Orthorhombic Ni2Co3Ru5 from first principles

Ni2Co3Ru5 was modelled from NiCu4 (I4/mmm) by replacing Cu by Ru, then replacing 37.5% of the Ru by Co in an ordered pattern.

We optimised the atoms and lattice with plane-wave PBEsol in VASP, keeping the symmetry. We then ran r2SCAN (VASP) on the result. For comparison we relaxed it with the machine-learned potential SevenNet-l3i5.

Computing times, on virtual CPUs of a shared Intel Xeon server
Method | k-points | One run
PBEsol (VASP) | 9×9×9 | 4.3 min on 16 CPUs
r2SCAN (VASP) | 9×9×9 | 12 min on 16 CPUs
SevenNet-l3i5 | n/a | 1.2 s on 1 CPU
One run is the wall time to compute the 10-atom cell from scratch, at fixed geometry with those k-points, plus any analysis of its bands, orbitals and charges, which differs between methods.

The density of states is a broadened average over interpolated bands, and can be 20% or more from the value at the Fermi level itself. The spins were started parallel, and another order may lie lower.

Orthorhombic, Amm2 (No. 38), with a = 3.621 Å, b = 3.628 Å, c = 18.060 Å
Ni 2a (0, 0, 0.0015), 2b (1/2, 0, 0.5007)
Co 2a (0, 0, 0.1953), 2b (1/2, 0, 0.9014), 2a (0, 0, 0.5992)
Ru 2b (1/2, 0, 0.6959), 2b (1/2, 0, 0.3037), 2a (0, 0, 0.8007), 2a (0, 0, 0.4036), 2b (1/2, 0, 0.0980)

At 0 K, SevenNet-l3i5 finds no imaginary vibration in a supercell of 40 atoms. In PBEsol it is unstable against its elements.

Property | Method and value
Formation energy (eV/atom) | PBEsol gives 0.139, SevenNet-l3i5 gives 0.133
Spin moment per atom (μB) | PBEsol gives 0.28, r2SCAN gives 0.72
Volume per atom (Å³) | PBEsol gives 11.86, SevenNet-l3i5 gives 12.57
Bulk modulus (GPa) | SevenNet-l3i5 gives 252
Density of states within 0.4 eV of E_F (states/eV per atom) | PBEsol gives 1.37, r2SCAN gives 1.12

It has no band gap in PBEsol, and the states at the Fermi level are mainly Ru d and Co d.